Relaxed structures: Hf4ZrC5

One point defect at a time was put into Hf4ZrC5: Hf vacancy (site 2 of 2); Hf interstitial; H interstitial. The perfect cell has 50 atoms. Its lattice was held, and the atoms relaxed.

A neutral Hf vacancy (site 2 of 2) in Hf4ZrC5 (I4/mmm), 50-atom cell, relaxed in r2SCAN:
{"group": "I4", "cell": {"a": 7.362, "c": 23.261}, "sites": [["C", "2a", 0, 0, 0.2037], ["C", "2a", 0, 0, 0.4016], ["C", "2a", 0, 0, 0.5998], ["C", "2a", 0, 0, 0.7993], ["C", "2a", 0, 0, 0.9956], ["C", "8c", 0.0998, 0.301, 0.9007], ["C", "8c", 0.0998, 0.3008, 0.3003], ["C", "8c", 0.1035, 0.3, 0.5005], ["C", "8c", 0.1036, 0.2999, 0.6988], ["C", "8c", 0.1037, 0.3158, 0.0998], ["Hf", "2a", 0, 0, 0.5004], ["Hf", "2a", 0, 0, 0.6993], ["Hf", "2a", 0, 0, 0.8999], ["Hf", "8c", 0.0979, 0.2958, 0.0011], ["Hf", "8c", 0.098, 0.2961, 0.1986], ["Hf", "8c", 0.0998, 0.3009, 0.4008], ["Hf", "8c", 0.1088, 0.3004, 0.5997], ["Zr", "2a", 0, 0, 0.3005], ["Zr", "8c", 0.0999, 0.3008, 0.7998]]}

A neutral Hf vacancy (site 2 of 2) in Hf4ZrC5 (I4/mmm), 50-atom cell, relaxed in PBEsol:
{"group": "I4", "cell": {"a": 7.306, "c": 23.087}, "sites": [["C", "2a", 0, 0, 0.203], ["C", "2a", 0, 0, 0.4012], ["C", "2a", 0, 0, 0.5998], ["C", "2a", 0, 0, 0.7996], ["C", "2a", 0, 0, 0.9964], ["C", "8c", 0.0998, 0.3008, 0.9006], ["C", "8c", 0.0998, 0.3006, 0.3002], ["C", "8c", 0.1027, 0.3001, 0.5004], ["C", "8c", 0.1027, 0.3, 0.6989], ["C", "8c", 0.1033, 0.3138, 0.0998], ["Hf", "2a", 0, 0, 0.5003], ["Hf", "2a", 0, 0, 0.6994], ["Hf", "2a", 0, 0, 0.8998], ["Hf", "8c", 0.0983, 0.2966, 0.0009], ["Hf", "8c", 0.0984, 0.2969, 0.1989], ["Hf", "8c", 0.0999, 0.3007, 0.4007], ["Hf", "8c", 0.1083, 0.3002, 0.5997], ["Zr", "2a", 0, 0, 0.3005], ["Zr", "8c", 0.1, 0.3007, 0.7999]]}

A neutral Hf interstitial in Hf4ZrC5 (I4/mmm), 50-atom cell, relaxed in r2SCAN:
51
Lattice="-3.2926 -6.5852 0 6.5852 -3.2926 0 -1.6463 4.9389 11.6305" pbc="T T T"
Hf 3.293 -1.646 1.167
Hf 0 0 2.344
Hf 3.275 -6.636 2.359
C -1.665 -4.888 2.377
C 1.646 -4.939 2.397
Hf 0.018 -3.241 2.359
C -1.627 -1.698 2.377
C 4.962 -1.676 2.403
C 1.623 -1.617 2.403
Hf -0.038 -6.256 2.656
Hf 3.33 -3.621 2.656
Hf -1.695 -4.896 4.73
C -3.299 -3.316 4.671
C 0.006 -3.27 4.671
C 3.301 -3.321 4.741
Hf -1.597 -1.689 4.73
Hf 4.942 -1.656 4.707
Hf 1.643 -1.636 4.707
C 0 0 4.669
C 3.284 0.029 4.741
Hf 1.646 -4.939 4.773
C 1.646 -4.939 6.976
Hf -3.298 -3.301 6.954
Hf 0.005 -3.284 6.954
Hf 3.301 -3.296 6.992
C 4.935 -1.653 6.966
C -1.639 -1.649 6.981
C 1.65 -1.639 6.966
Hf 0 0 6.973
Hf 3.284 0.004 6.992
C 1.639 1.649 6.981
Hf 1.646 -4.939 9.18
C -3.316 -3.3 9.198
C 0.024 -3.285 9.198
Hf -1.637 -1.64 9.239
Hf 1.689 -1.598 9.225
Hf -1.689 1.598 9.225
Hf 1.637 1.64 9.239
C -3.272 -0.004 9.271
C 0 0 9.272
C 3.272 0.004 9.271
Zr 0.309 -3.26 11.308
Zr -0.309 3.26 11.308
C 1.646 -4.939 11.593
C -1.619 -1.631 11.56
C 1.697 -1.628 11.605
Zr -3.247 -0.02 11.614
Zr 0 0 11.627
Zr 3.247 0.02 11.614
C -1.697 1.628 11.605
C 1.619 1.631 11.56

A neutral Hf interstitial in Hf4ZrC5 (I4/mmm), 50-atom cell, relaxed in PBEsol:
51
Lattice="-3.2673 -6.5345 0 6.5345 -3.2673 0 -1.6336 4.9009 11.5437" pbc="T T T"
Zr 1.634 -4.901 -0.001
Hf 3.267 -1.634 1.153
Hf 3.247 -6.578 2.334
Hf 0.02 -3.224 2.334
Hf 0 0 2.322
C 1.634 -4.901 2.374
C -1.655 -4.847 2.355
C -1.612 -1.687 2.355
C 4.925 -1.662 2.389
C 1.609 -1.605 2.389
Hf -0.039 -6.218 2.633
Hf 3.306 -3.583 2.633
C -3.274 -3.286 4.632
C 0.007 -3.248 4.632
C 0 0 4.634
Hf -1.68 -4.86 4.687
Hf 1.634 -4.901 4.73
C 3.277 -3.294 4.713
Hf -1.587 -1.674 4.687
Hf 1.633 -1.625 4.671
Hf 4.902 -1.642 4.671
C 3.258 0.027 4.713
C 1.634 -4.901 6.924
Hf -3.272 -3.274 6.899
Hf 0.005 -3.261 6.899
Hf 3.274 -3.271 6.945
C -1.627 -1.636 6.928
C 1.637 -1.627 6.917
C 4.898 -1.64 6.917
Hf 0 0 6.921
Hf 3.26 0.004 6.945
C 1.627 1.636 6.928
Hf 1.634 -4.901 9.121
C -3.29 -3.277 9.125
C 0.022 -3.258 9.125
Hf -1.626 -1.63 9.172
Hf 1.674 -1.588 9.164
C -3.251 -0.005 9.209
C 0 0 9.206
C 3.251 0.005 9.209
Hf -1.674 1.588 9.164
Hf 1.626 1.63 9.172
Zr 0.3 -3.233 11.227
Zr -0.3 3.233 11.227
C 1.634 -4.901 11.509
C -1.607 -1.612 11.466
C 1.687 -1.612 11.519
Zr -3.229 -0.022 11.532
Zr 3.229 0.022 11.532
C -1.687 1.612 11.519
C 1.607 1.612 11.466

A neutral H interstitial in Hf4ZrC5 (I4/mmm), 50-atom cell, relaxed in r2SCAN:
51
Lattice="-3.2926 -6.5852 0 6.5852 -3.2926 0 -1.6463 4.9389 11.6305" pbc="T T T"
Zr 1.654 -8.268 0.001
C 0.006 -6.619 0.015
C 3.302 -6.617 0.006
Zr 1.648 -4.968 0.013
Zr 4.949 -4.972 0.004
C 0.008 -3.324 0.014
C 3.304 -3.326 0.011
Zr 1.662 -1.677 0.003
C 0.01 -0.03 0.005
H -0.758 -4.971 1.722
Hf 3.301 -6.6 2.348
Hf 0.007 -0.04 2.349
Hf 0.055 -6.687 2.379
C -1.672 -4.97 2.392
C 1.661 -4.97 2.363
Hf 0.053 -3.255 2.378
Hf 3.312 -3.336 2.354
C -1.627 -1.676 2.36
C 1.668 -1.677 2.366
C 4.962 -1.685 2.362
Hf -1.62 -4.97 4.697
Hf 1.667 -4.97 4.676
C -3.267 -3.328 4.665
C 0.023 -3.32 4.671
C 3.313 -3.328 4.672
Hf -1.631 -1.675 4.68
Hf 1.671 -1.677 4.688
Hf 4.968 -1.686 4.681
C 0.024 -0.026 4.666
C 3.316 -0.038 4.671
C 1.663 -4.973 6.986
Hf -3.276 -3.325 6.987
Hf 0.016 -3.325 6.988
Hf 3.309 -3.325 6.982
C -1.63 -1.678 6.988
C 1.663 -1.677 6.987
Hf 0.016 -0.032 6.989
Hf 3.311 -0.033 6.988
C -1.629 1.613 6.989
C 1.665 1.615 6.988
Hf 1.653 -4.978 9.29
C 0.008 -3.323 9.293
Hf -1.631 -1.682 9.295
Hf 1.65 -1.672 9.292
C -3.287 -0.032 9.288
C 0.011 -0.032 9.294
C 3.304 -0.032 9.293
Hf -1.631 1.618 9.296
Hf 1.658 1.613 9.303
C 0.011 3.259 9.294
Zr -3.313 -0.031 11.557

A neutral H interstitial in Hf4ZrC5 (I4/mmm), 50-atom cell, relaxed in PBEsol:
51
Lattice="-3.2673 -6.5345 0 6.5345 -3.2673 0 -1.6336 4.9009 11.5437" pbc="T T T"
Zr 1.64 -8.204 0.003
C 0.004 -6.568 0.016
C 3.273 -6.565 0.007
Zr 1.635 -4.93 0.014
Zr 4.909 -4.934 0.006
C 0.006 -3.299 0.015
C 3.277 -3.301 0.012
Zr 1.647 -1.665 0.005
C 0.008 -0.031 0.005
H -0.714 -4.933 1.681
Hf 3.277 -6.552 2.328
C 1.646 -4.931 2.343
Hf 3.285 -3.309 2.335
C -1.616 -1.663 2.34
C 1.657 -1.662 2.346
C 4.926 -1.675 2.342
Hf 0.011 -0.039 2.329
Hf 0.052 -6.631 2.359
C -1.65 -4.931 2.365
Hf 0.048 -3.234 2.358
Hf 1.654 -4.932 4.641
C -3.243 -3.302 4.63
C 0.022 -3.294 4.638
C 3.287 -3.302 4.636
Hf -1.618 -1.662 4.644
Hf 4.929 -1.673 4.645
C 0.024 -0.027 4.632
C 3.29 -0.038 4.638
Hf -1.607 -4.932 4.658
Hf 1.657 -1.664 4.651
C 1.649 -4.934 6.934
Hf -3.251 -3.299 6.936
Hf 0.015 -3.299 6.937
Hf 3.283 -3.3 6.93
C -1.618 -1.665 6.937
C 1.649 -1.665 6.936
Hf 0.016 -0.031 6.938
Hf 3.284 -0.032 6.937
C -1.617 1.601 6.937
C 1.651 1.602 6.938
Hf 1.639 -4.939 9.225
C 0.007 -3.298 9.228
Hf -1.621 -1.668 9.229
Hf 1.637 -1.66 9.227
C -3.263 -0.032 9.219
C 0.009 -0.032 9.229
C 3.277 -0.032 9.228
Hf -1.621 1.604 9.23
Hf 1.644 1.601 9.237
C 0.01 3.234 9.228
Zr -3.289 -0.031 11.477
